Relaxed structures: MoGe2

Films of MoGe2 with (100) faces were cut to different thicknesses. Each has the bulk's composition, and bare surfaces. The in-plane lattice was held at the bulk's, and all atoms relaxed.

MoGe2 (Pnma), relaxed in PBEsol (VASP):
{"group": "Pnma", "cell": {"a": 6.324, "b": 3.436, "c": 8.553}, "sites": [["Ge", "4c", 0.0618, 0.75, 0.6324], ["Ge", "4c", 0.1358, 0.75, 0.041], ["Mo", "4c", 0.2494, 0.25, 0.8287]]}

The (100) surface of MoGe2 (Pnma), 6.3 Å film, relaxed in PBEsol (VASP):
12
Lattice="3.4359 0 0 0 8.5525 0 0 0 18.543" pbc="T T F"
Ge 2.577 5.266 6.606
Ge 2.577 0.375 6.949
Mo 0.859 7.081 7.692
Mo 2.577 2.796 7.797
Ge 0.859 4.625 8.376
Ge 0.859 1.13 8.895
Ge 2.577 7.423 9.648
Ge 2.577 3.928 10.167
Mo 0.859 5.756 10.746
Mo 2.577 1.471 10.851
Ge 0.859 8.178 11.594
Ge 0.859 3.286 11.937

The (100) surface of MoGe2 (Pnma), 9.5 Å film, relaxed in PBEsol (VASP):
18
Lattice="3.4359 0 0 0 8.5525 0 0 0 21.7052" pbc="T T F"
Ge 2.577 5.302 6.632
Ge 2.577 0.382 6.919
Mo 0.859 7.103 7.727
Mo 2.577 2.822 7.764
Ge 0.859 4.63 8.406
Ge 0.859 1.143 8.848
Ge 2.577 7.439 9.652
Ge 2.577 3.921 10.15
Mo 0.859 5.762 10.834
Mo 2.577 1.486 10.871
Ge 0.859 8.198 11.556
Ge 0.859 3.162 12.054
Ge 2.577 5.419 12.857
Ge 2.577 0.354 13.299
Mo 0.859 7.098 13.941
Mo 2.577 2.826 13.978
Ge 0.859 4.658 14.786
Ge 0.859 1.026 15.073

The (100) surface of MoGe2 (Pnma), 12.6 Å film, relaxed in PBEsol (VASP):
24
Lattice="3.4359 0 0 0 8.5525 0 0 0 24.8674" pbc="T T F"
Ge 2.577 5.303 6.625
Ge 2.577 0.382 6.905
Mo 0.859 7.105 7.727
Mo 2.577 2.819 7.761
Ge 0.859 4.633 8.4
Ge 0.859 1.136 8.84
Ge 2.577 7.433 9.649
Ge 2.577 3.917 10.136
Mo 2.577 1.473 10.867
Mo 0.859 5.754 10.85
Ge 0.859 8.205 11.569
Ge 0.859 3.149 12.038
Ge 2.577 5.403 12.829
Ge 2.577 0.348 13.299
Mo 2.577 2.799 14.017
Mo 0.859 7.08 14
Ge 0.859 4.635 14.732
Ge 0.859 1.12 15.218
Ge 2.577 7.417 16.027
Ge 2.577 3.919 16.467
Mo 2.577 1.448 17.141
Mo 0.859 5.733 17.107
Ge 0.859 8.171 17.962
Ge 0.859 3.249 18.243
